Orthorhombic Cd4Co6MoO16 from first principles

The starting structure is that of Ca4Al6WO16 (I-43m), with Al replaced by Co, Ca replaced by Cd, and W replaced by Mo.

Method
VASP relaxed the atoms and the lattice in PBE+U, with PBE PAW potentials (O, Co, Mo_pv, Cd), a 520 eV cutoff, Gaussian smearing of 0.05 eV, U = 3.32 eV on Co d, U = 4.38 eV on Mo d and 4×4×4 k-points along the computed cell's own vectors. r2SCAN was run once at that geometry, with no U, from the same starting spins. The spins are collinear and spin–orbit coupling is left out, so no moment has an orbital part. An atom's moment is the part within a sphere round it, so the atoms' moments needn't add up to the cell's. In a test, such moments on V to Ni lay typically 0.2 to 0.4 μB from measured ordered moments. In a test, a search of spin orders like the one below ended with antiparallel spins for three in four known antiferromagnets, and with parallel ones for seven in eight ferromagnets.

Computing times, on virtual CPUs of a shared server
Method | k-points | Work | Runs | Total CPU time
PBE+U (VASP) | 4×4×4 | 1 cell of 27 atoms, relaxed | 25 | 35 h
r2SCAN (VASP) | 4×4×4 | 1 cell of 27 atoms, fixed geometry | 1 | 4.1 h
A total includes any relaxation, mostly from another method's geometry, and further runs for band edges, spin states, other properties or references, whose cells and meshes can differ.

The PBE+U formation energy is against the pure elements, each relaxed by the same method but with no U on Co or Mo. It includes the fitted corrections of Wang et al. (2021) that the Materials Project uses: −0.687 eV for each O, −1.638 eV for each Co and −3.202 eV for each Mo. In a test on known compounds, such values lay typically 0.05 eV per atom from measured enthalpies, and over 0.18 in one case of ten. It doesn't show whether the crystal is stable against other compounds.

Structure
The crystal is orthorhombic (Fmm2). Its 27-atom cell in fractional coordinates:
a, b, c = 8.324, 8.295, 8.295 Å; α, β, γ = 109.16°, 109.56°, 109.56°
O 0.6962 0.2743 0.2743
O 0.5883 0.5853 0.3068
O 0.5883 0.3068 0.5853
O 0.7211 0.9982 0.4206
O 0.7211 0.4206 0.9982
O 0.2789 0.6995 0.2771
O 0.4117 0.997 0.7185
O 0 0.7169 0.4184
O 0 0.4184 0.7169
O 0.4117 0.7185 0.997
O 0.2789 0.2771 0.6995
O 0.7882 0.7934 0.7934
O 0 0.0042 0.2174
O 0.2118 0.0052 0.0052
O 0 0.2174 0.0042
O 0.3038 0.5781 0.5781
Co 0.5 0.2508 0.7508
Co 0.7518 0.248 0.4968
Co 0.7518 0.4968 0.248
Co 0.2482 0.4962 0.7449
Co 0.2482 0.7449 0.4962
Co 0.5 0.7508 0.2508
Mo 0 0.0051 0.0051
Cd 0 0.9967 0.4796
Cd 0 0.4796 0.9967
Cd 0.5302 0.5253 0.5253
Cd 0.4698 0.995 0.995

Spin moments in μB, in the same order of atoms:
PBE+U: 0.00 −0.29 0.29 −0.01 0.01 −0.01 0.29 0.00 0.00 −0.29 0.01 0.00 0.00 0.00 0.00 0.00 2.98 2.91 −2.91 −2.91 2.91 −2.98 0.00 0.00 0.00 0.00 0.00
r2SCAN: 0.00 −0.33 0.33 −0.02 0.02 −0.02 0.33 0.00 0.00 −0.33 0.02 0.00 0.00 0.00 0.00 0.00 2.89 2.80 −2.80 −2.80 2.80 −2.89 0.00 0.00 0.00 0.00 0.00

Results
Net spin moment of the 27-atom cell: PBE+U gives 0.00 μB, r2SCAN gives 0.00 μB
Formation energy: PBE+U gives −1.367 eV/atom
Volume: PBE+U gives 16.36 Å³ per atom

In PBE+U the state given has antiparallel spins that cancel, and a gap at the computed k-points. Its spins started with sizes of 4 μB on Co. The crystal was first relaxed from a start with parallel spins, and two other patterns of signs were then tried at that geometry. The lower lay 217 meV per atom of Co below the first state, so it was relaxed in its turn and is the one given. The first had parallel spins, with a net moment of 24.00 μB for this cell. An order that wasn't tried may lie lower. The relaxation kept the symmetry of the atoms and their starting spins. Any distortions of under 0.02 Å were then averaged out. The crystal started in the space group I-43m and ended in Fmm2. That change may belong to this one state at 0 K, and need not be seen in a sample.